Relaxed structures: NbMo11Al4

One point defect at a time was put into NbMo11Al4: Nb-on-Al antisite; Mo vacancy (site 3 of 3); Nb-on-Mo antisite (site 3 of 3). The perfect cell has 32 atoms. Its lattice was held, and the atoms relaxed.

NbMo11Al4 (I-42m), relaxed in r2SCAN:
{"group": "I-42m", "cell": {"a": 7.022, "c": 9.924}, "sites": [["Al", "8i", 0.2488, 0.2488, 0.3743], ["Mo", "2b", 0, 0, 0.5], ["Mo", "4e", 0, 0, 0.2514], ["Mo", "16j", 0.1246, 0.3743, 0.6251], ["Nb", "2a", 0, 0, 0]]}

NbMo11Al4 (I-42m), relaxed in PBEsol:
{"group": "I-42m", "cell": {"a": 6.984, "c": 9.872}, "sites": [["Al", "8i", 0.2488, 0.2488, 0.3743], ["Mo", "2b", 0, 0, 0.5], ["Mo", "4e", 0, 0, 0.2512], ["Mo", "16j", 0.1246, 0.3743, 0.6251], ["Nb", "2a", 0, 0, 0]]}

A neutral Nb-on-Al antisite in NbMo11Al4 (I-42m), 32-atom cell, relaxed in r2SCAN:
32
Lattice="-7.022 0 0 0 -7.022 0 0 0 9.9237" pbc="T T T"
Nb -7.016 -7.016 0
Mo -3.515 -3.515 0.001
Mo -4.375 -6.14 1.204
Al -1.76 -5.255 1.244
Mo -6.14 -4.375 1.204
Mo -0.878 -2.636 1.235
Al -5.255 -1.76 1.244
Mo -2.636 -0.878 1.235
Mo -3.498 -3.498 2.462
Mo -0.015 -0.015 2.493
Mo -2.603 -6.17 3.721
Nb -5.281 -5.281 3.711
Mo -0.9 -4.368 3.724
Mo -6.17 -2.603 3.721
Al -1.749 -1.749 3.712
Mo -4.368 -0.9 3.724
Nb -3.499 -3.499 4.964
Mo -0.021 -0.021 4.971
Mo -4.389 -6.152 6.233
Al -1.748 -5.277 6.217
Mo -6.152 -4.389 6.233
Mo -0.874 -2.636 6.207
Al -5.277 -1.748 6.217
Mo -2.636 -0.874 6.207
Mo -7.018 -7.018 7.429
Mo -3.517 -3.517 7.456
Mo -2.626 -6.144 8.684
Al -5.258 -5.258 8.674
Mo -0.893 -4.38 8.683
Mo -6.144 -2.626 8.684
Al -1.764 -1.764 8.675
Mo -4.38 -0.893 8.683

A neutral Nb-on-Al antisite in NbMo11Al4 (I-42m), 32-atom cell, relaxed in PBEsol:
32
Lattice="-6.9838 0 0 0 -6.9838 0 0 0 9.8718" pbc="T T T"
Nb -6.978 -6.978 0
Mo -3.495 -3.495 0
Mo -4.352 -6.106 1.201
Al -1.75 -5.226 1.237
Mo -6.106 -4.352 1.201
Mo -0.874 -2.621 1.228
Al -5.226 -1.75 1.237
Mo -2.621 -0.874 1.228
Mo -3.481 -3.481 2.451
Mo -0.012 -0.012 2.479
Mo -2.592 -6.135 3.701
Nb -5.252 -5.252 3.693
Mo -0.892 -4.346 3.705
Mo -6.135 -2.592 3.701
Al -1.739 -1.739 3.693
Mo -4.346 -0.892 3.705
Nb -3.481 -3.481 4.937
Mo -0.019 -0.019 4.945
Mo -4.366 -6.118 6.198
Al -1.74 -5.248 6.185
Mo -6.118 -4.366 6.198
Mo -0.87 -2.62 6.175
Al -5.248 -1.74 6.185
Mo -2.62 -0.87 6.175
Mo -6.98 -6.98 7.392
Mo -3.498 -3.498 7.415
Mo -2.613 -6.111 8.639
Al -5.23 -5.23 8.629
Mo -0.887 -4.356 8.637
Mo -6.111 -2.613 8.639
Al -1.754 -1.754 8.63
Mo -4.356 -0.887 8.637

A neutral Mo vacancy (site 3 of 3) in NbMo11Al4 (I-42m), 32-atom cell, relaxed in r2SCAN:
{"group": "P-42m", "cell": {"a": 7.022, "c": 9.924}, "sites": [["Al", "4n", 0.2448, 0.2448, 0.3778], ["Al", "4n", 0.2501, 0.2501, 0.8754], ["Mo", "1d", 0.5, 0.5, 0], ["Mo", "2g", 0, 0, 0.2595], ["Mo", "2h", 0.5, 0.5, 0.2499], ["Mo", "8o", 0.1266, 0.376, 0.1259], ["Mo", "8o", 0.1279, 0.3775, 0.6285], ["Nb", "1a", 0, 0, 0], ["Nb", "1b", 0.5, 0.5, 0.5]]}

A neutral Mo vacancy (site 3 of 3) in NbMo11Al4 (I-42m), 32-atom cell, relaxed in PBEsol:
{"group": "P-42m", "cell": {"a": 6.984, "c": 9.872}, "sites": [["Al", "4n", 0.2437, 0.2437, 0.3786], ["Al", "4n", 0.2501, 0.2501, 0.8756], ["Mo", "1d", 0.5, 0.5, 0], ["Mo", "2g", 0, 0, 0.2584], ["Mo", "2h", 0.5, 0.5, 0.2501], ["Mo", "8o", 0.1266, 0.376, 0.1261], ["Mo", "8o", 0.1281, 0.3779, 0.6287], ["Nb", "1a", 0, 0, 0], ["Nb", "1b", 0.5, 0.5, 0.5]]}

A neutral Nb-on-Mo antisite (site 3 of 3) in NbMo11Al4 (I-42m), 32-atom cell, relaxed in r2SCAN:
{"group": "P-42m", "cell": {"a": 7.022, "c": 9.924}, "sites": [["Al", "4n", 0.25, 0.25, 0.3735], ["Al", "4n", 0.2512, 0.2512, 0.8745], ["Mo", "1d", 0.5, 0.5, 0], ["Mo", "2g", 0, 0, 0.2497], ["Mo", "2h", 0.5, 0.5, 0.2482], ["Mo", "8o", 0.1252, 0.3752, 0.6256], ["Mo", "8o", 0.1255, 0.376, 0.1247], ["Nb", "1a", 0, 0, 0], ["Nb", "1b", 0.5, 0.5, 0.5], ["Nb", "1c", 0, 0, 0.5]]}

A neutral Nb-on-Mo antisite (site 3 of 3) in NbMo11Al4 (I-42m), 32-atom cell, relaxed in PBEsol:
{"group": "P-42m", "cell": {"a": 6.984, "c": 9.872}, "sites": [["Al", "4n", 0.2499, 0.2499, 0.3736], ["Al", "4n", 0.2511, 0.2511, 0.8745], ["Mo", "1d", 0.5, 0.5, 0], ["Mo", "2g", 0, 0, 0.2497], ["Mo", "2h", 0.5, 0.5, 0.2484], ["Mo", "8o", 0.1252, 0.3752, 0.6257], ["Mo", "8o", 0.1256, 0.376, 0.1247], ["Nb", "1a", 0, 0, 0], ["Nb", "1b", 0.5, 0.5, 0.5], ["Nb", "1c", 0, 0, 0.5]]}
